Relaxed structures: Ti3Fe5

Biaxial strain was applied to Ti3Fe5 in the (001) plane. Positive strain is tensile. The atoms and the rest of the lattice relaxed, so that the only stress is the imposed one.

Ti3Fe5 (Im-3m), -1% biaxial strain in the (001) plane, spin-polarized, relaxed in PBEsol (GPAW):
{"group": "I4/mmm", "cell": {"a": 5.718, "c": 5.822}, "sites": [["Fe", "2b", 0, 0, 0.5], ["Fe", "8f", 0.25, 0.25, 0.25], ["Ti", "2a", 0, 0, 0], ["Ti", "4c", 0, 0.5, 0]]}

Ti3Fe5 (Im-3m), -2% biaxial strain in the (001) plane, spin-polarized, relaxed in PBEsol (GPAW):
{"group": "I4/mmm", "cell": {"a": 5.66, "c": 5.875}, "sites": [["Fe", "2b", 0, 0, 0.5], ["Fe", "8f", 0.25, 0.25, 0.25], ["Ti", "2a", 0, 0, 0], ["Ti", "4c", 0, 0.5, 0]]}

Ti3Fe5 (Im-3m), -3% biaxial strain in the (001) plane, spin-polarized, relaxed in PBEsol (GPAW):
{"group": "I4/mmm", "cell": {"a": 5.602, "c": 5.939}, "sites": [["Fe", "2b", 0, 0, 0.5], ["Fe", "8f", 0.25, 0.25, 0.25], ["Ti", "2a", 0, 0, 0], ["Ti", "4c", 0, 0.5, 0]]}

Ti3Fe5 (Im-3m), -3% biaxial strain in the (001) plane, other dimensions held, spin-polarized, relaxed in PBEsol (GPAW):
{"group": "I4/mmm", "cell": {"a": 5.602, "c": 5.776}, "sites": [["Fe", "2b", 0, 0, 0.5], ["Fe", "8f", 0.25, 0.25, 0.25], ["Ti", "2a", 0, 0, 0], ["Ti", "4c", 0, 0.5, 0]]}
